Relaxed structures: VNi2Al

One point defect at a time was put into VNi2Al: V vacancy; Al-on-Ni antisite; V-on-Ni antisite. The perfect cell has 32 atoms. Its lattice was held, and the atoms relaxed.

A neutral V vacancy in VNi2Al (P4/mmm), 32-atom cell, relaxed in r2SCAN:
{"group": "I4/mmm", "cell": {"a": 7.489, "c": 13.361}, "sites": [["Al", "4d", 0, 0.5, 0.25], ["Al", "4e", 0, 0, 0.2497], ["Al", "8f", 0.25, 0.25, 0.25], ["Ni", "16n", 0, 0.249, 0.3715], ["Ni", "16n", 0, 0.2511, 0.1298], ["V", "2a", 0, 0, 0], ["V", "4c", 0, 0.5, 0], ["V", "8h", 0.2496, 0.2496, 0.5]]}

A neutral V vacancy in VNi2Al (P4/mmm), 32-atom cell, relaxed in PBEsol:
{"group": "I4/mmm", "cell": {"a": 7.468, "c": 13.333}, "sites": [["Al", "4d", 0, 0.5, 0.25], ["Al", "4e", 0, 0, 0.2497], ["Al", "8f", 0.25, 0.25, 0.25], ["Ni", "16n", 0, 0.2484, 0.3727], ["Ni", "16n", 0, 0.2512, 0.1287], ["V", "2a", 0, 0, 0], ["V", "4c", 0, 0.5, 0], ["V", "8h", 0.2498, 0.2498, 0]]}

A neutral Al-on-Ni antisite in VNi2Al (P4/mmm), 32-atom cell, relaxed in r2SCAN:
{"group": "I4mm", "cell": {"a": 7.489, "c": 13.361}, "sites": [["Al", "2a", 0, 0, 0.869], ["Al", "8d", 0, 0.2483, 0.4996], ["Al", "8d", 0, 0.2541, 0.004], ["Ni", "2a", 0, 0, 0.1193], ["Ni", "2a", 0, 0, 0.3805], ["Ni", "2a", 0, 0, 0.6226], ["Ni", "4b", 0, 0.5, 0.1191], ["Ni", "4b", 0, 0.5, 0.38], ["Ni", "8c", 0.2477, 0.2477, 0.8828], ["Ni", "8c", 0.2496, 0.2496, 0.6189], ["V", "8d", 0, 0.2457, 0.2516], ["V", "8d", 0, 0.2615, 0.7456]]}

A neutral Al-on-Ni antisite in VNi2Al (P4/mmm), 32-atom cell, relaxed in PBEsol:
{"group": "I4mm", "cell": {"a": 7.468, "c": 13.333}, "sites": [["Al", "2a", 0, 0, 0.8673], ["Al", "8d", 0, 0.2481, 0.4998], ["Al", "8d", 0, 0.254, 0.004], ["Ni", "2a", 0, 0, 0.1199], ["Ni", "2a", 0, 0, 0.3797], ["Ni", "2a", 0, 0, 0.6249], ["Ni", "4b", 0, 0.5, 0.1198], ["Ni", "4b", 0, 0.5, 0.3792], ["Ni", "8c", 0.2477, 0.2477, 0.8816], ["Ni", "8c", 0.2496, 0.2496, 0.6202], ["V", "8d", 0, 0.2452, 0.2516], ["V", "8d", 0, 0.2633, 0.7454]]}

A neutral V-on-Ni antisite in VNi2Al (P4/mmm), 32-atom cell, relaxed in r2SCAN:
{"group": "I4mm", "cell": {"a": 7.489, "c": 13.361}, "sites": [["Al", "8d", 0, 0.2476, 0.5031], ["Al", "8d", 0, 0.2515, 0.9987], ["Ni", "2a", 0, 0, 0.1125], ["Ni", "2a", 0, 0, 0.3823], ["Ni", "2a", 0, 0, 0.6303], ["Ni", "4b", 0, 0.5, 0.1187], ["Ni", "4b", 0, 0.5, 0.3797], ["Ni", "8c", 0.2445, 0.2445, 0.3825], ["Ni", "8c", 0.2492, 0.2492, 0.121], ["V", "2a", 0, 0, 0.8587], ["V", "8d", 0, 0.2388, 0.2507], ["V", "8d", 0, 0.2623, 0.7488]]}

A neutral V-on-Ni antisite in VNi2Al (P4/mmm), 32-atom cell, relaxed in PBEsol:
{"group": "I4mm", "cell": {"a": 7.468, "c": 13.333}, "sites": [["Al", "8d", 0, 0.2477, 0.5029], ["Al", "8d", 0, 0.2512, 0.9989], ["Ni", "2a", 0, 0, 0.1141], ["Ni", "2a", 0, 0, 0.381], ["Ni", "2a", 0, 0, 0.6308], ["Ni", "4b", 0, 0.5, 0.1195], ["Ni", "4b", 0, 0.5, 0.3791], ["Ni", "8c", 0.245, 0.245, 0.3814], ["Ni", "8c", 0.2495, 0.2495, 0.122], ["V", "2a", 0, 0, 0.8587], ["V", "8d", 0, 0.2398, 0.2506], ["V", "8d", 0, 0.2622, 0.7489]]}
